Ga2B2AsSb3 (R3m)

This crystal was modelled from Ga2Al2PSb3 (R3m; itself made from AlSb by substitution) by replacing P by As, then replacing Al by B.

Method
We optimised the atoms and lattice with plane-wave r2SCAN, keeping the symmetry. For comparison we relaxed it with the hybrid HSE06, PBEsol and the machine-learned potential MACE-MPA-0.

Computing times, on virtual CPUs of a shared AMD EPYC server
Method | k-points | One run
r2SCAN | 11×11×11 | 2.1 min on 2 CPUs
PBEsol | 11×11×11 | 2.1 min on 1 CPU
HSE06 | 10×10×10 | 93 s on 16 CPUs
MACE-MPA-0 | n/a | under 1 s on 1 CPU
One run is the wall time to compute the 8-atom cell from scratch, at fixed geometry with those k-points, plus any analysis of its bands, orbitals and charges, which differs between methods.

Spin-orbit coupling is left out of the properties listed below, though the crystal holds Sb. The density of states is a broadened average over interpolated bands, and can be 20% or more from the value at the Fermi level itself.

Structure
data_Ga2B2AsSb3
_symmetry_space_group_name_H-M 'R3m'
_symmetry_Int_Tables_number 160
_cell_length_a 3.932
_cell_length_b 3.932
_cell_length_c 39.157
_cell_angle_alpha 90
_cell_angle_beta 90
_cell_angle_gamma 120
loop_
_atom_site_label
_atom_site_fract_x
_atom_site_fract_y
_atom_site_fract_z
B1 0 0 0.2543
B2 0 0 0.7491
As1 0 0 0.3075
Ga1 0 0 0.9965
Ga2 0 0 0.5021
Sb1 0 0 0.569
Sb2 0 0 0.8074
Sb3 0 0 0.0641

Stability
At 0 K, r2SCAN finds no imaginary vibration at the zone centre. In r2SCAN it is unstable against its elements.

Properties
Property | Method and value
Band gap (eV) | r2SCAN gives 0.12, HSE06 gives 0.45, PBEsol gives 0.00
Formation energy (eV/atom) | r2SCAN gives 0.109, HSE06 gives 0.111, PBEsol gives 0.191, MACE-MPA-0 gives 0.181
Volume per atom (Å³) | r2SCAN gives 21.85, HSE06 gives 21.73, PBEsol gives 21.52, MACE-MPA-0 gives 22.25
Bulk modulus (GPa) | MACE-MPA-0 gives 66
Density of states at E_F (states/eV per atom) | PBEsol gives 0.09
Highest phonon at Γ (cm⁻¹) | r2SCAN gives 599, PBEsol gives 593, MACE-MPA-0 gives 437

The r2SCAN gap is so narrow that the bands may be crossed or inverted.